Crystal record: Zr2Nb2Fe4As3P (Pm)

This crystal was built from ZrFeP (Pnma) by replacing 50% of the Zr by Nb in an ordered pattern, then replacing 75% of the P by As in an ordered pattern.

Method
r2SCAN: meta-GGA DFT (our DFT code), gave the structure
HSE06: hybrid DFT (our DFT code), at the r2SCAN geometry
PBEsol: plane-wave DFT (our DFT code), relaxed for itself

Computing times, on virtual CPUs of a shared AMD EPYC server
Method | k-points | One run
r2SCAN (our DFT code) | 6×9×5 | 3.1 min on 1 CPU
r2SCAN (VASP) | 6×9×5 | not given
PBEsol (our DFT code) | 6×9×5 | 2.1 min on 1 CPU
MS0 (VASP) | 6×9×5 | not given
HSE06 (our DFT code) | 6×9×5 | 2 min on 8 CPUs
HSE03 (our DFT code) | 6×9×5 | 2.3 min on 8 CPUs
One run is the wall time to compute the 12-atom cell from scratch, at fixed geometry with those k-points, plus any analysis of its bands, orbitals and charges, which differs between methods.

The properties listed below are for a state with no moment on Fe. The formation energy's elemental references include orthorhombic P. HSE06 tends to make a metal's bands too wide and its moments too large, so a GGA is often nearer to measurement. The density of states is a broadened average over interpolated bands, and can be 20% or more from the value at the Fermi level itself.

Properties
Formation energy (eV/atom): r2SCAN gives −0.594, PBEsol gives −0.818
Volume per atom (Å³): r2SCAN gives 14.11, PBEsol gives 13.86
Density of states within 0.4 eV of E_F (states/eV per atom): r2SCAN gives 0.65, HSE06 gives 0.43, PBEsol gives 0.72

It has no band gap in r2SCAN, and the states at the Fermi level are mainly Fe d. It has none in HSE06 or HSE03 either.

Stability
At 0 K, the machine-learned potential PET-OMat-S finds no imaginary vibration in a supercell of 48 atoms. Its r2SCAN energy of mixing from ZrNbFe2P2 and ZrNbFe2As2 in the Pmn21 structure is +4 meV/atom.

Structure
The crystal is monoclinic (Pm). Its primitive cell in POSCAR format:
Zr2Nb2Fe4As3P
1.0
0.0094 -6.3496 0
0 0 3.7668
-7.0773 0.0107 0
As P Fe Nb Zr
3 1 4 2 2
Direct
0.7806 0.25 0.3897
0.72 0.75 0.8841
0.2726 0.25 0.1168
0.2236 0.75 0.6149
0.6405 0.25 0.0614
0.3536 0.75 0.9258
0.8701 0.75 0.5624
0.1501 0.25 0.4465
0.5058 0.25 0.6828
0.9826 0.75 0.1858
0.4826 0.75 0.3187
0.0177 0.25 0.8111